Computed properties of WV3P4 (P-3m1)

WV3P4 was modelled from WMo3N4 (P-3m1; itself made from MoN by substitution) by replacing Mo by V, then replacing N by P.

How was it computed?
PBEsol: plane-wave DFT (VASP), gave the structure
PET-MAD-S 1.6: machine-learned potential, relaxed for itself

Computing times, on virtual CPUs of a shared server
Method | k-points | One run
PBEsol (VASP) | 13×13×3 | 2.8 min on 1 CPU
PET-MAD-S 1.6 | n/a | under 1 s on 1 CPU
One run is the wall time to compute the 8-atom cell from scratch, at fixed geometry with those k-points, plus any analysis of its bands, orbitals and charges, which differs between methods.

The density of states is a broadened average over interpolated bands, and can be 20% or more from the value at the Fermi level itself. The formation energy's elemental references include orthorhombic P.

Where are the atoms?
data_WV3P4
_symmetry_space_group_name_H-M 'P-3m1'
_symmetry_Int_Tables_number 164
_cell_length_a 3.117
_cell_length_b 3.117
_cell_length_c 12.598
_cell_angle_alpha 90
_cell_angle_beta 90
_cell_angle_gamma 120
loop_
_atom_site_label
_atom_site_fract_x
_atom_site_fract_y
_atom_site_fract_z
P1 0.6667 0.3333 0.3674
P2 0.6667 0.3333 0.1236
V1 0 0 0.2471
V2 0 0 0
W1 0 0 0.5

What does the calculation predict?
Property | Method and value
Formation energy (eV/atom) | PBEsol gives −0.806, PET-MAD-S 1.6 gives −0.774
Volume per atom (Å³) | PBEsol gives 13.25, PET-MAD-S 1.6 gives 13.55
Bulk modulus (GPa) | PET-MAD-S 1.6 gives 188
Density of states at E_F (states/eV per atom) | PBEsol gives 0.45

It has no band gap in PBEsol, and the states at the Fermi level are mainly V d.

What is known of its stability?
At 0 K, PET-MAD-S 1.6 finds no imaginary vibration in a supercell of 32 atoms.